Relaxed structures: ScGa3N4

Hydrostatic pressure was applied to ScGa3N4. The atoms and the lattice relaxed at each pressure.

ScGa3N4 (P-6m2), at 1.5 GPa, relaxed in PBE (Quantum ESPRESSO):
{"group": "P-6m2", "cell": {"a": 3.47, "c": 9.076}, "sites": [["Ga", "1b", 0, 0, 0.5], ["Ga", "2h", "1/3", "2/3", 0.2527], ["N", "1c", "1/3", "2/3", 0], ["N", "1d", "1/3", "2/3", 0.5], ["N", "2g", 0, 0, 0.2557], ["Sc", "1a", 0, 0, 0]]}

ScGa3N4 (P-6m2), at 3 GPa, relaxed in PBE (Quantum ESPRESSO):
{"group": "P-6m2", "cell": {"a": 3.463, "c": 9.029}, "sites": [["Ga", "1b", 0, 0, 0.5], ["Ga", "2h", "1/3", "2/3", 0.2526], ["N", "1c", "1/3", "2/3", 0], ["N", "1d", "1/3", "2/3", 0.5], ["N", "2g", 0, 0, 0.2556], ["Sc", "1a", 0, 0, 0]]}

ScGa3N4 (P-6m2), at 4.5 GPa, relaxed in PBE (Quantum ESPRESSO):
{"group": "P-6m2", "cell": {"a": 3.456, "c": 8.992}, "sites": [["Ga", "1b", 0, 0, 0.5], ["Ga", "2h", "1/3", "2/3", 0.2521], ["N", "1c", "1/3", "2/3", 0], ["N", "1d", "1/3", "2/3", 0.5], ["N", "2g", 0, 0, 0.2555], ["Sc", "1a", 0, 0, 0]]}

ScGa3N4 (P-6m2), at 6 GPa, relaxed in PBE (Quantum ESPRESSO):
{"group": "P-6m2", "cell": {"a": 3.45, "c": 8.952}, "sites": [["Ga", "1b", 0, 0, 0.5], ["Ga", "2h", "1/3", "2/3", 0.2523], ["N", "1c", "1/3", "2/3", 0], ["N", "1d", "1/3", "2/3", 0.5], ["N", "2g", 0, 0, 0.2556], ["Sc", "1a", 0, 0, 0]]}
